Relaxed structures: WO3

Biaxial strain was applied to WO3 in the (110) plane. Positive strain is tensile. The atoms and the rest of the lattice relaxed, so that the only stress is the imposed one.

WO3 (Pm-3m), -1% biaxial strain in the (110) plane, relaxed in PBE (VASP):
{"group": "Cmmm", "cell": {"a": 5.368, "b": 5.464, "c": 3.796}, "sites": [["O", "2d", 0, 0, 0.5], ["O", "4e", 0.25, 0.25, 0], ["W", "2a", 0, 0, 0]]}

WO3 (Pm-3m), -2% biaxial strain in the (110) plane, relaxed in PBE (VASP):
{"group": "Cmmm", "cell": {"a": 5.314, "b": 5.507, "c": 3.758}, "sites": [["O", "2d", 0, 0, 0.5], ["O", "4e", 0.25, 0.25, 0], ["W", "2a", 0, 0, 0]]}

WO3 (Pm-3m), -3% biaxial strain in the (110) plane, relaxed in PBE (VASP):
{"group": "Cmmm", "cell": {"a": 5.26, "b": 5.55, "c": 3.719}, "sites": [["O", "2d", 0, 0, 0.5], ["O", "4e", 0.25, 0.25, 0], ["W", "2a", 0, 0, 0]]}

WO3 (Pm-3m), -3% biaxial strain in the (110) plane, other dimensions held, relaxed in PBE (VASP):
{"group": "Cmmm", "cell": {"a": 5.26, "b": 5.423, "c": 3.719}, "sites": [["O", "2d", 0, 0, 0.5], ["O", "4e", 0.25, 0.25, 0], ["W", "2a", 0, 0, 0]]}
